Computed properties of SrCaO4 (P2/c)

This crystal was built from SrO2 (C2/c) by replacing 50% of the Sr by Ca in an ordered pattern.

How was it computed?
HSE06: hybrid DFT (our DFT code), gave the structure
r2SCAN: meta-GGA DFT (our DFT code), relaxed for itself
SevenNet-0: machine-learned potential, relaxed for itself

Computing times, on virtual CPUs of a shared AMD EPYC server
Method | k-points | One run
HSE06 (our DFT code) | 7×4×4 | 65 s on 2 CPUs
r2SCAN (our DFT code) | 7×4×4 | 49 s on 1 CPU
MS2 (VASP) | 7×4×4 | not given
mTASK (VASP) | 7×4×4 | not given
DD-RSH-CAM (our DFT code) | 4×3×2 | 61 s on 1 CPU
SevenNet-0 | n/a | under 1 s on 1 CPU
One run is the wall time to compute the 12-atom cell from scratch, at fixed geometry with those k-points, plus any analysis of its bands, orbitals and charges, which differs between methods. One run of DD-RSH-CAM (our DFT code) leaves out the run for its permittivity.

Where are the atoms?
{"space_group": "P2/c (No. 13)", "abc_angstrom": [6.952, 3.76, 7.206], "angles": [90, 117.57, 90], "sites": [["O", "4g", 0.2306, 0.1484, 0.0784], ["O", "4g", 0.2438, 0.6475, 0.4111], ["Sr", "2f", 0.5, 0.6481, 0.25], ["Ca", "2e", 0, 0.1409, 0.25]]}

Sr has 8 O at 2.52 to 2.54 Å; Ca has 8 O at 2.42 to 2.45 Å.

What does the calculation predict?
Property | HSE06 | r2SCAN | SevenNet-0
Band gap (eV) | 5.19 | 3.59 | n/a
Formation energy (eV/atom) | −1.946 | −2.113 | −1.938
Volume per atom (Å³) | 13.91 | 13.83 | 14.18
Bulk modulus (GPa) | n/a | n/a | 84
Harmonic-mean electron mass (m_e) | n/a | 1.145 | n/a
Harmonic-mean hole mass (m_e) | n/a | 1.59 | n/a

In HSE06 the gap is nearly direct in this ordered cell. The hybrid DD-RSH-CAM in our DFT code disagrees on the band gap, giving 7.70 eV. mTASK in the program VASP disagrees on the harmonic-mean electron mass, giving 1.481 m_e. The cohesive energies that follow leave out zero-point motion and spin-orbit coupling. Auxiliary-field quantum Monte Carlo (AFQMC, in our DFT code with VASP) gives a cohesive energy of 4.52 ± 0.11 eV/atom at the HSE06 geometry, while PBEsol gives 4.92, r2SCAN gives 4.63, Hartree-Fock gives 2.50 and the RPA on Hartree-Fock's orbitals gives 4.12.

What is known of its stability?
At 0 K, HSE06 finds no imaginary vibration at the zone centre. Its HSE06 energy of mixing from SrO2 and CaO2 in the C2/c structure is +13 meV/atom.